Crystal record: Cs2H2ClF3 (Fmm2)

This crystal was built from CsHF2 (I4/mcm) by replacing 25% of the F by Cl in an ordered pattern.

How was it computed?
Our DFT code relaxed the cell in PBEsol, with our DFT code's soft PAW datasets, plane waves to 420 eV, Gaussian smearing of 0.02 eV.

Computing times, on virtual CPUs of a shared Intel Xeon (Granite Rapids) server
Method | k-points | One run
PBEsol (our DFT code) | 5×5×5 | 56 s on 1 CPU
One run is the wall time to compute the 8-atom cell from scratch, at fixed geometry with those k-points, plus any analysis of its bands, orbitals and charges, which differs between methods.

A machine-learned potential finds that this structure, once disturbed, distorts and gains at least 14 meV per atom.

What does the calculation predict?
Property | PBEsol
Band gap (eV) | 5.62
Formation energy (eV/atom) | −2.075
Volume per atom (Å³) | 21.05
Harmonic-mean electron mass (m_e) | 0.464
Long-wavelength refractive index | 1.51

In PBEsol the gap is direct; the valence edge is mainly Cl p; the conduction edge is mainly Cs s. Local-orbital LDA in the program SIESTA disagrees on the volume per atom, giving 18.10 Å³.

What is known of its stability?
At 0 K, PBEsol finds almost no stiffness against one strain.

Where are the atoms?
The crystal is orthorhombic (Fmm2). Its primitive cell in JSON:
{"lattice_angstrom": [[-3.2978, 3.2978, 4.0283], [3.2978, -3.2978, 4.0283], [3.1691, 3.1691, -4.0283]], "species": ["H", "H", "Cl", "F", "F", "F", "Cs", "Cs"], "fractional": [[0.558, 0.058, 0.616], [0.9895, 0.4895, 0.4789], [0.3676, 0.8676, 0.2351], [0.8671, 0.6143, 0.4815], [0.6724, 0.1724, 0.8448], [0.1143, 0.3671, 0.4815], [0.7156, 0.7156, 0.9311], [0.2156, 0.2156, 0.9311]]}